Relaxed structures: Cu3Ga3Se2Te4

One point defect at a time was put into Cu3Ga3Se2Te4: Ga vacancy (next to 3 Se and 1 Te); Te-on-Se antisite (site 2 of 2); Te vacancy (site 4 of 4). The perfect cell has 24 atoms. Its lattice was held, and the atoms relaxed.

Cu3Ga3Se2Te4 (Cc), relaxed in r2SCAN:
{"group": "Cc", "cell": {"a": 20.364, "b": 8.34, "c": 7.185, "beta": 90.3}, "sites": [["Cu", "4a", 0.1649, 0.3597, 0.1929], ["Cu", "4a", 0.3196, 0.1232, 0.351], ["Cu", "4a", 0.4998, 0.3862, 0.4991], ["Ga", "4a", 0.1592, 0.1177, 0.673], ["Ga", "4a", 0.3292, 0.3745, 0.8447], ["Ga", "4a", 0.4973, 0.1343, 0.0275], ["Se", "4a", 0.0381, 0.1168, 0.6779], ["Se", "4a", 0.2011, 0.1178, 0.3495], ["Te", "4a", 0.0395, 0.3645, 0.1812], ["Te", "4a", 0.2006, 0.3771, 0.8507], ["Te", "4a", 0.3675, 0.1196, 0.0239], ["Te", "4a", 0.3736, 0.3665, 0.5043]]}

Cu3Ga3Se2Te4 (Cc), relaxed in PBEsol:
{"group": "Cc", "cell": {"a": 20.224, "b": 8.281, "c": 7.142, "beta": 90.15}, "sites": [["Cu", "4a", 0.0001, 0.1133, 0.9984], ["Cu", "4a", 0.1649, 0.3594, 0.1935], ["Cu", "4a", 0.3195, 0.1235, 0.3509], ["Ga", "4a", 0.1593, 0.1178, 0.6732], ["Ga", "4a", 0.3292, 0.3748, 0.8446], ["Ga", "4a", 0.4971, 0.1346, 0.0277], ["Se", "4a", 0.0373, 0.1144, 0.6792], ["Se", "4a", 0.2018, 0.12, 0.3482], ["Te", "4a", 0.0399, 0.3626, 0.1798], ["Te", "4a", 0.2, 0.3791, 0.8525], ["Te", "4a", 0.3669, 0.1179, 0.0246], ["Te", "4a", 0.3743, 0.3647, 0.503]]}

Cu3Ga3Se2Te4 (Cc), relaxed in r2SCAN+rVV10:
{"group": "Cc", "cell": {"a": 20.261, "b": 8.298, "c": 7.148, "beta": 90.3}, "sites": [["Cu", "4a", 0.1651, 0.3595, 0.1932], ["Cu", "4a", 0.3194, 0.1232, 0.3511], ["Cu", "4a", 0.4999, 0.3864, 0.4988], ["Ga", "4a", 0.1592, 0.1178, 0.6729], ["Ga", "4a", 0.3292, 0.3744, 0.8445], ["Ga", "4a", 0.4972, 0.1343, 0.0279], ["Se", "4a", 0.0379, 0.1165, 0.678], ["Se", "4a", 0.2011, 0.1177, 0.3494], ["Te", "4a", 0.0396, 0.364, 0.1812], ["Te", "4a", 0.2005, 0.3774, 0.8509], ["Te", "4a", 0.3675, 0.1192, 0.0242], ["Te", "4a", 0.3738, 0.3662, 0.5038]]}

A neutral Ga vacancy (next to 3 Se and 1 Te) in Cu3Ga3Se2Te4 (Cc), 24-atom cell, relaxed in r2SCAN:
23
Lattice="0.0299 0 -7.185 0 -8.3403 0 -10.1821 4.1701 0.0104" pbc="T T T"
Cu 0.007 -7.375 -7.141
Ga -6.555 -5.175 -6.078
Cu -6.467 -1.05 -6.145
Se -4.117 -1.038 -6.089
Te -3.982 -5.323 -6.025
Cu -3.395 -3.037 -5.063
Se -0.746 -7.334 -4.889
Te -0.797 -3.034 -4.884
Ga -10.096 -1.192 -3.845
Te -7.424 -0.953 -3.754
Cu 0.014 -0.869 -3.622
Te -7.585 3.037 -3.627
Te -4.034 -3.176 -2.528
Ga -6.654 -3.127 -2.497
Cu -6.405 1.037 -2.457
Se -4.05 0.995 -2.474
Cu -3.425 -5.376 -1.301
Te -0.807 -5.29 -1.328
Se -0.817 -0.954 -1.294
Ga -3.366 -0.915 -1.172
Ga -10.173 1.161 -0.203
Te -7.64 -3.051 -0.051
Te -7.502 1.017 -0.149

A neutral Ga vacancy (next to 3 Se and 1 Te) in Cu3Ga3Se2Te4 (Cc), 24-atom cell, relaxed in PBEsol:
23
Lattice="0.0203 0 -7.1418 0 -8.2808 0 -10.1121 4.1404 -0.0029" pbc="T T T"
Cu -0.009 -7.331 -7.103
Cu -6.416 -1.049 -6.112
Te -3.922 -5.312 -5.975
Ga -6.496 -5.142 -6.042
Se -4.08 -0.998 -6.026
Cu -3.392 -3.016 -5.033
Se -0.79 -7.294 -4.876
Te -0.82 -2.993 -4.846
Ga -10.035 -1.185 -3.838
Te -7.367 -0.93 -3.748
Cu -0.005 -0.858 -3.605
Te -7.562 3 -3.609
Te -3.992 -3.173 -2.52
Ga -6.612 -3.107 -2.484
Cu -6.364 1.042 -2.456
Se -4.019 1.003 -2.515
Cu -3.408 -5.352 -1.294
Te -0.818 -5.268 -1.31
Se -0.8 -0.924 -1.306
Ga -3.353 -0.9 -1.175
Te -7.43 0.991 -0.162
Ga -10.096 1.156 -0.214
Te -7.599 -3.022 -0.042

A neutral Ga vacancy (next to 3 Se and 1 Te) in Cu3Ga3Se2Te4 (Cc), 24-atom cell, relaxed in r2SCAN+rVV10:
23
Lattice="0.0298 0 -7.1479 0 -8.2978 0 -10.1305 4.1489 0.0103" pbc="T T T"
Cu 0.002 -7.34 -7.101
Cu -6.418 -1.044 -6.11
Te -3.942 -5.323 -5.974
Ga -6.508 -5.152 -6.041
Se -4.073 -0.996 -6.038
Cu -3.39 -3.02 -5.037
Se -0.785 -7.298 -4.868
Te -0.801 -3.013 -4.861
Ga -10.052 -1.189 -3.832
Te -7.389 -0.945 -3.737
Cu 0.003 -0.861 -3.607
Te -7.558 3.019 -3.607
Te -4.01 -3.166 -2.508
Ga -6.623 -3.111 -2.479
Cu -6.366 1.038 -2.451
Se -4.015 0.986 -2.503
Cu -3.414 -5.364 -1.29
Te -0.806 -5.267 -1.32
Se -0.81 -0.944 -1.293
Ga -3.351 -0.903 -1.167
Te -7.455 1.008 -0.15
Ga -10.116 1.156 -0.205
Te -7.602 -3.035 -0.039

A neutral Te-on-Se antisite (site 2 of 2) in Cu3Ga3Se2Te4 (Cc), 24-atom cell, relaxed in r2SCAN:
24
Lattice="0.0299 0 -7.185 0 -8.3403 0 -10.1821 4.1701 0.0104" pbc="T T T"
Ga -6.665 -5.218 -6.066
Te -4.053 -5.162 -6.101
Cu -6.472 -1.043 -6.113
Se -4.062 -1.013 -6.098
Cu -3.32 -2.995 -4.952
Se -0.74 -7.375 -4.904
Te -0.781 -3.05 -4.882
Ga -3.19 0.978 -4.932
Ga -10.122 -1.14 -3.789
Te -7.491 -1.017 -3.775
Cu -0.011 -0.944 -3.587
Te -7.63 3.094 -3.637
Ga -6.681 -3.12 -2.469
Te -4.067 -3.141 -2.519
Cu -6.681 1.031 -2.526
Te -4.141 1.033 -2.49
Te -0.764 -5.303 -1.294
Cu -3.291 -5.229 -1.325
Se -0.744 -1.004 -1.266
Ga -3.2 -1.049 -1.198
Ga -10.11 1.109 -0.164
Te -7.489 0.988 -0.135
Cu -10.156 -3.237 -0.002
Te -7.593 -3.065 -0.032

A neutral Te-on-Se antisite (site 2 of 2) in Cu3Ga3Se2Te4 (Cc), 24-atom cell, relaxed in PBEsol:
24
Lattice="0.0203 0 -7.1418 0 -8.2808 0 -10.1121 4.1404 -0.0029" pbc="T T T"
Te -4.022 -5.111 -6.075
Cu -6.432 -1.036 -6.086
Se -4.058 -1.023 -6.058
Ga -6.628 -5.177 -6.038
Se -0.728 -7.344 -4.884
Cu -3.301 -2.969 -4.931
Ga -3.177 0.969 -4.907
Te -0.787 -3.014 -4.842
Ga -10.056 -1.136 -3.781
Te -7.433 -1 -3.771
Cu -0.023 -0.933 -3.561
Te -7.599 3.06 -3.618
Ga -6.639 -3.1 -2.462
Te -4.031 -3.13 -2.521
Cu -6.641 1.024 -2.521
Te -4.128 1.039 -2.472
Te -0.765 -5.281 -1.277
Cu -3.267 -5.189 -1.322
Se -0.726 -0.978 -1.269
Ga -3.181 -1.042 -1.196
Ga -10.037 1.102 -0.177
Te -7.424 0.969 -0.148
Cu -10.09 -3.219 -0.011
Te -7.555 -3.027 -0.033

A neutral Te-on-Se antisite (site 2 of 2) in Cu3Ga3Se2Te4 (Cc), 24-atom cell, relaxed in r2SCAN+rVV10:
24
Lattice="0.0298 0 -7.1479 0 -8.2978 0 -10.1305 4.1489 0.0103" pbc="T T T"
Te -4.031 -5.134 -6.069
Cu -6.433 -1.037 -6.082
Se -4.041 -1.009 -6.065
Ga -6.633 -5.191 -6.033
Se -0.734 -7.342 -4.88
Cu -3.304 -2.978 -4.928
Te -0.777 -3.031 -4.855
Ga -3.174 0.973 -4.906
Ga -10.072 -1.135 -3.773
Te -7.453 -1.012 -3.76
Cu -0.016 -0.937 -3.565
Te -7.597 3.076 -3.616
Ga -6.648 -3.105 -2.455
Te -4.045 -3.124 -2.508
Cu -6.647 1.024 -2.515
Te -4.121 1.03 -2.476
Te -0.759 -5.28 -1.286
Cu -3.274 -5.2 -1.318
Se -0.738 -0.997 -1.26
Ga -3.183 -1.043 -1.191
Ga -10.056 1.102 -0.165
Te -7.448 0.981 -0.135
Cu -10.105 -3.222 -0.001
Te -7.557 -3.045 -0.029

A neutral Te vacancy (site 4 of 4) in Cu3Ga3Se2Te4 (Cc), 24-atom cell, relaxed in r2SCAN:
23
Lattice="0.0299 0 -7.185 0 -8.3403 0 -10.1821 4.1701 0.0104" pbc="T T T"
Cu -6.557 -0.947 -6.302
Te -4.074 -5.171 -6.092
Se -4.094 -0.993 -6.096
Ga -6.707 -4.846 -5.551
Cu -3.257 -2.995 -4.981
Se -0.733 -7.306 -4.899
Te -0.696 -2.993 -4.883
Ga -3.231 0.998 -4.861
Te -7.444 -1.07 -3.85
Ga -10.081 -1.083 -3.747
Cu -0.476 -0.874 -3.53
Ga -6.75 -3.557 -3.008
Te -4.102 -3.182 -2.567
Se -4.05 0.982 -2.491
Cu -6.367 0.527 -2.212
Cu -3.339 -5.311 -1.37
Te -0.774 -5.272 -1.269
Ga -3.284 -1.027 -1.235
Se -0.798 -0.951 -1.206
Te -7.509 -3.089 -0.263
Ga -10.041 1.144 -0.185
Cu -10.044 -3.185 0
Te -7.433 1.288 -0.049

A neutral Te vacancy (site 4 of 4) in Cu3Ga3Se2Te4 (Cc), 24-atom cell, relaxed in PBEsol:
23
Lattice="0.0203 0 -7.1418 0 -8.2808 0 -10.1121 4.1404 -0.0029" pbc="T T T"
Cu -6.507 -0.93 -6.28
Te -4.06 -5.123 -6.076
Se -4.091 -1.008 -6.055
Ga -6.683 -4.801 -5.493
Cu -3.25 -2.976 -4.963
Se -0.716 -7.269 -4.888
Te -0.716 -2.963 -4.854
Ga -3.215 0.99 -4.84
Te -7.381 -1.057 -3.849
Ga -10.016 -1.076 -3.74
Cu -0.471 -0.864 -3.512
Ga -6.723 -3.54 -2.977
Te -4.078 -3.174 -2.567
Se -4.037 0.99 -2.472
Cu -6.32 0.505 -2.199
Cu -3.323 -5.277 -1.372
Te -0.784 -5.251 -1.253
Ga -3.262 -1.023 -1.235
Se -0.773 -0.926 -1.207
Te -7.46 -3.051 -0.266
Ga -9.963 1.133 -0.202
Te -7.36 1.289 -0.054
Cu -9.976 -3.164 -0.013

A neutral Te vacancy (site 4 of 4) in Cu3Ga3Se2Te4 (Cc), 24-atom cell, relaxed in r2SCAN+rVV10:
23
Lattice="0.0298 0 -7.1479 0 -8.2978 0 -10.1305 4.1489 0.0103" pbc="T T T"
Cu -6.521 -0.941 -6.278
Te -4.06 -5.139 -6.06
Se -4.074 -0.987 -6.064
Ga -6.688 -4.838 -5.499
Cu -3.235 -2.975 -4.959
Se -0.721 -7.269 -4.876
Te -0.686 -2.971 -4.855
Ga -3.21 0.996 -4.84
Te -7.404 -1.075 -3.836
Ga -10.031 -1.075 -3.727
Cu -0.444 -0.863 -3.506
Ga -6.734 -3.562 -2.98
Te -4.09 -3.166 -2.559
Se -4.03 0.982 -2.483
Cu -6.339 0.533 -2.216
Cu -3.33 -5.282 -1.364
Te -0.776 -5.247 -1.259
Ga -3.272 -1.022 -1.232
Se -0.792 -0.941 -1.196
Te -7.467 -3.08 -0.257
Ga -9.991 1.138 -0.187
Te -7.392 1.287 -0.052
Cu -9.991 -3.167 0.004
